DyFeSi2 (Immm)

The starting structure is that of ErNiGe2 (C2/m), with Er replaced by Dy, Ni replaced by Fe, and Ge replaced by Si.

VASP relaxed the atoms and the lattice in PBE, with PBE PAW potentials (Si, Fe_pv, Dy_3), a 520 eV cutoff, Gaussian smearing of 0.1 eV and 7×7×7 k-points along the computed cell's own vectors. The spins are collinear and spin–orbit coupling is left out, so no moment has an orbital part. An atom's moment is the part within a sphere round it, so the atoms' moments needn't add up to the cell's.

Computing times, on virtual CPUs of a shared Intel Xeon server
Method | k-points | Work | Runs | Total CPU time
PBE (VASP) | 7×7×7 | 1 cell of 16 atoms, relaxed | 5 | 8.9 h
A total includes any relaxation, mostly from another method's geometry, and further runs for band edges, spin states, other properties or references, whose cells and meshes can differ.

The 4f electrons of Dy are frozen in the core, as in Dy³⁺, so no computed moment includes theirs. By Hund's rules the free ion has 10 μB, from spin and orbit together, and a crystal's field can lower that. The PBE formation energy is against the pure elements, each relaxed by the same method, and has no fitted corrections. In a test on known compounds, such values lay typically 0.05 eV per atom from measured enthalpies, and over 0.18 in one case of ten. It doesn't show whether the crystal is stable against other compounds.

The crystal is orthorhombic (Immm). Its 16-atom cell in POSCAR format:
DyFeSi2
1.0
7.9231 -4.2779 0.0071
7.9231 4.2779 0.0071
-1.0169 0 3.8761
Si Fe Dy
8 4 4
Direct
0.6379 0.9653 0.8016
0.0347 0.3621 0.1984
0.911 0.911 0.411
0.5771 0.5771 0.5771
0.089 0.089 0.589
0.3621 0.0347 0.1984
0.9653 0.6379 0.8016
0.4229 0.4229 0.4229
0.1049 0.6078 0.3564
0.6078 0.1049 0.3564
0.3922 0.8951 0.6436
0.8951 0.3922 0.6436
0.7075 0.7075 0.2075
0.2925 0.2925 0.7925
0.7454 0.2546 0
0.2546 0.7454 0

Spin moments in μB, without the 4f electrons of Dy, in the same order of atoms:
PBE: 0.00 0.00 0.00 0.00 0.00 0.00 0.00 0.00 0.00 0.00 0.00 0.00 0.00 0.00 0.00 0.00

Property | Method and value
Net spin moment of the 16-atom cell, without the 4f electrons of Dy | PBE gives 0.00 μB
Formation energy | PBE gives −0.581 eV/atom
Volume | PBE gives 16.43 Å³ per atom

In PBE the state given has no atom with a moment of 0.1 μB or more, and no gap or one of under 0.1 eV. Its spins started with sizes of 3 μB on Fe. The crystal was first relaxed from a start with parallel spins, and two other patterns of signs were then tried at that geometry. Both ended with much the same moments as the first. An order that wasn't tried may lie lower. The relaxation kept the symmetry of the atoms and their starting spins. Any distortions of under 0.02 Å were then averaged out. The crystal started in the space group C2/m and ended in Immm.